Relaxed structures: Pd2InAl3

Biaxial strain was applied to Pd2InAl3 in the (100) plane. Positive strain is tensile. Indices refer to the conventional cell of the ordered crystal (Fmm2). The atoms and the rest of the lattice relaxed, so that the only stress is the imposed one.

Pd2InAl3 (Fmm2), -2% biaxial strain in the (100) plane, relaxed in PBEsol (GPAW):
{"group": "Fmm2", "cell": {"a": 5.53, "b": 8.71, "c": 8.306}, "sites": [["Al", "4a", 0, 0, 0.6871], ["Al", "8c", 0, 0.1621, 0.9934], ["In", "4a", 0, 0, 0.3495], ["Pd", "8b", 0.25, 0.25, 0.2383]]}

Pd2InAl3 (Fmm2), -1% biaxial strain in the (100) plane, relaxed in PBEsol (GPAW):
{"group": "Fmm2", "cell": {"a": 5.457, "b": 8.799, "c": 8.391}, "sites": [["Al", "4a", 0, 0, 0.6854], ["Al", "8c", 0, 0.1621, 0.9936], ["In", "4a", 0, 0, 0.35], ["Pd", "8b", 0.25, 0.25, 0.2387]]}

Pd2InAl3 (Fmm2), +1% biaxial strain in the (100) plane, relaxed in PBEsol (GPAW):
{"group": "Fmm2", "cell": {"a": 5.338, "b": 8.976, "c": 8.561}, "sites": [["Al", "4a", 0, 0, 0.6809], ["Al", "8c", 0, 0.1631, 0.9944], ["In", "4a", 0, 0, 0.3509], ["Pd", "8b", 0.25, 0.25, 0.2397]]}

Pd2InAl3 (Fmm2), +2% biaxial strain in the (100) plane, relaxed in PBEsol (GPAW):
{"group": "Fmm2", "cell": {"a": 5.304, "b": 9.065, "c": 8.645}, "sites": [["Al", "4a", 0, 0, 0.6796], ["Al", "8c", 0, 0.164, 0.9948], ["In", "4a", 0, 0, 0.3508], ["Pd", "8b", 0.25, 0.25, 0.24]]}

Pd2InAl3 (Fmm2), +2% biaxial strain in the (100) plane, other dimensions held, relaxed in PBEsol (GPAW):
{"group": "Fmm2", "cell": {"a": 5.39, "b": 9.065, "c": 8.645}, "sites": [["Al", "4a", 0, 0, 0.6814], ["Al", "8c", 0, 0.1662, 0.9945], ["In", "4a", 0, 0, 0.3499], ["Pd", "8b", 0.25, 0.25, 0.2398]]}
